Relaxed structures: PdNiSi2

Biaxial strain was applied to PdNiSi2 in the (001) plane. Positive strain is tensile. Indices refer to the conventional cell of the ordered crystal (P21/m). The atoms and the rest of the lattice relaxed, so that the only stress is the imposed one.

PdNiSi2 (P21/m), +1.5% biaxial strain in the (001) plane, relaxed in PBE:
{"group": "P2_1/m", "cell": {"a": 5.5, "b": 3.465, "c": 5.828, "beta": 90.41}, "sites": [["Ni", "2e", 0.007, 0.25, 0.8113], ["Pd", "2e", 0.4973, 0.75, 0.3043], ["Si", "2e", 0.16, 0.25, 0.4185], ["Si", "2e", 0.2958, 0.75, 0.9194]]}

PdNiSi2 (P21/m), +3% biaxial strain in the (001) plane, relaxed in PBE:
{"group": "P2_1/m", "cell": {"a": 5.582, "b": 3.516, "c": 5.731, "beta": 90.42}, "sites": [["Ni", "2e", 0.0069, 0.25, 0.8122], ["Pd", "2e", 0.4984, 0.75, 0.3034], ["Si", "2e", 0.1594, 0.25, 0.416], ["Si", "2e", 0.2932, 0.75, 0.9149]]}

PdNiSi2 (P21/m), +4.5% biaxial strain in the (001) plane, relaxed in PBE:
{"group": "P2_1/m", "cell": {"a": 5.625, "b": 3.567, "c": 5.663, "beta": 90.55}, "sites": [["Ni", "2e", 0.1872, 0.25, 0.9936], ["Pd", "2e", 0.302, 0.25, 0.5], ["Si", "2e", 0.0907, 0.75, 0.7106], ["Si", "2e", 0.4131, 0.75, 0.1587]]}

PdNiSi2 (P21/m), +4.5% biaxial strain in the (001) plane, other dimensions held, relaxed in PBE:
{"group": "P2_1/m", "cell": {"a": 5.663, "b": 3.567, "c": 5.92, "beta": 90.46}, "sites": [["Ni", "2e", 0.0034, 0.25, 0.8081], ["Pd", "2e", 0.4969, 0.25, 0.6989], ["Si", "2e", 0.1623, 0.25, 0.4189], ["Si", "2e", 0.2913, 0.75, 0.9181]]}
